Relaxed structures: In2NSb

In In2NSb, every Sb atom was replaced by P or As. Each began in the structure of In2NSb, and the atoms and the lattice relaxed within its symmetry.

In2NSb (Pmn21), unstable to distortion according to a learned potential, relaxed in r2SCAN (VASP):
{"group": "Pmn2_1", "cell": {"a": 3.428, "b": 8.828, "c": 5.953}, "sites": [["In", "2a", 0, 0.1706, 0.578], ["In", "2a", 0, 0.4643, 0.9693], ["N", "2a", 0, 0.4229, 0.6083], ["Sb", "2a", 0, 0.1464, 0.0844]]}

In2NSb (Pmn21), unstable to distortion according to a learned potential, relaxed in PBE (VASP):
{"group": "Pmn2_1", "cell": {"a": 3.455, "b": 8.942, "c": 6.021}, "sites": [["In", "2a", 0, 0.1738, 0.5759], ["In", "2a", 0, 0.4625, 0.9715], ["N", "2a", 0, 0.4251, 0.6103], ["Sb", "2a", 0, 0.144, 0.0824]]}

In2NP (Pmn21), relaxed in PBE (VASP):
{"group": "Pmn2_1", "cell": {"a": 3.847, "b": 6.837, "c": 6.284}, "sites": [["In", "2a", 0, 0.1159, 0.5306], ["In", "2a", 0, 0.4499, 0.9687], ["N", "2a", 0, 0.428, 0.6124], ["P", "2a", 0, 0.1034, 0.1282]]}

In2NAs (Pmn21), relaxed in r2SCAN (VASP):
{"group": "Pmn2_1", "cell": {"a": 3.849, "b": 6.95, "c": 6.307}, "sites": [["As", "2a", 0, 0.1097, 0.1287], ["In", "2a", 0, 0.1234, 0.5391], ["In", "2a", 0, 0.4583, 0.9619], ["N", "2a", 0, 0.43, 0.6103]]}

In2NAs (Pmn21), relaxed in PBE (VASP):
{"group": "Pmn2_1", "cell": {"a": 3.877, "b": 7.056, "c": 6.374}, "sites": [["As", "2a", 0, 0.1093, 0.1288], ["In", "2a", 0, 0.1258, 0.5397], ["In", "2a", 0, 0.458, 0.9615], ["N", "2a", 0, 0.4305, 0.6101]]}

In2NAs (Pmn21), held on the lattice of In2NSb, relaxed in r2SCAN (VASP):
{"group": "Pmn2_1", "cell": {"a": 3.427, "b": 8.832, "c": 5.953}, "sites": [["As", "2a", 0, 0.147, 0.0813], ["In", "2a", 0, 0.168, 0.562], ["In", "2a", 0, 0.4534, 0.9818], ["N", "2a", 0, 0.4243, 0.6148]]}

In2NAs (Pmn21), held on the lattice of In2NSb, relaxed in PBE (VASP):
{"group": "Pmn2_1", "cell": {"a": 3.456, "b": 8.933, "c": 6.02}, "sites": [["As", "2a", 0, 0.1467, 0.08], ["In", "2a", 0, 0.1699, 0.5616], ["In", "2a", 0, 0.4533, 0.9823], ["N", "2a", 0, 0.4256, 0.6161]]}
